Relaxed structures: ZrTi2TaGe2

In ZrTi2TaGe2, a fraction x of the Ta atoms was replaced by Mo. Every composition used one cell of 12 atoms with 2 of these sites, and the atoms and the lattice relaxed.

ZrTi2TaGe2 (P4mm), relaxed in PBEsol:
{"group": "P4mm", "cell": {"a": 3.687, "c": 7.354}, "sites": [["Ge", "1a", 0, 0, 0.1104], ["Ge", "1b", 0.5, 0.5, 0.6302], ["Ta", "1a", 0, 0, 0.732], ["Ti", "2c", 0, 0.5, 0.3726], ["Zr", "1b", 0.5, 0.5, 0.0007]]}

ZrTi2TaGe2 (P4mm), relaxed in HSE06:
{"group": "P4mm", "cell": {"a": 3.714, "c": 7.375}, "sites": [["Ge", "1a", 0, 0, 0.6293], ["Ge", "1b", 0.5, 0.5, 0.1118], ["Ta", "1b", 0.5, 0.5, 0.7308], ["Ti", "2c", 0, 0.5, 0.373], ["Zr", "1a", 0, 0, 0.0007]]}

Zr2Ti4TaMoGe4 (I4mm), relaxed in HSE06:
{"group": "I4mm", "cell": {"a": 5.224, "c": 14.705}, "sites": [["Ge", "2a", 0, 0, 0.0552], ["Ge", "2a", 0, 0, 0.5546], ["Ge", "4b", 0, 0.5, 0.3157], ["Mo", "2a", 0, 0, 0.3668], ["Ta", "2a", 0, 0, 0.8649], ["Ti", "8c", 0.2492, 0.2492, 0.6866], ["Zr", "4b", 0, 0.5, 0.4997]]}

ZrTi2MoGe2 (P4mm), relaxed in PBEsol:
{"group": "P4mm", "cell": {"a": 3.641, "c": 7.343}, "sites": [["Ge", "1a", 0, 0, 0.6323], ["Ge", "1b", 0.5, 0.5, 0.1084], ["Mo", "1b", 0.5, 0.5, 0.7338], ["Ti", "2c", 0, 0.5, 0.3722], ["Zr", "1a", 0, 0, 0.9996]]}

ZrTi2MoGe2 (P4mm), relaxed in HSE06:
{"group": "P4mm", "cell": {"a": 3.663, "c": 7.366}, "sites": [["Ge", "1a", 0, 0, 0.1096], ["Ge", "1b", 0.5, 0.5, 0.6325], ["Mo", "1a", 0, 0, 0.7329], ["Ti", "2c", 0, 0.5, 0.3724], ["Zr", "1b", 0.5, 0.5, 0.9988]]}
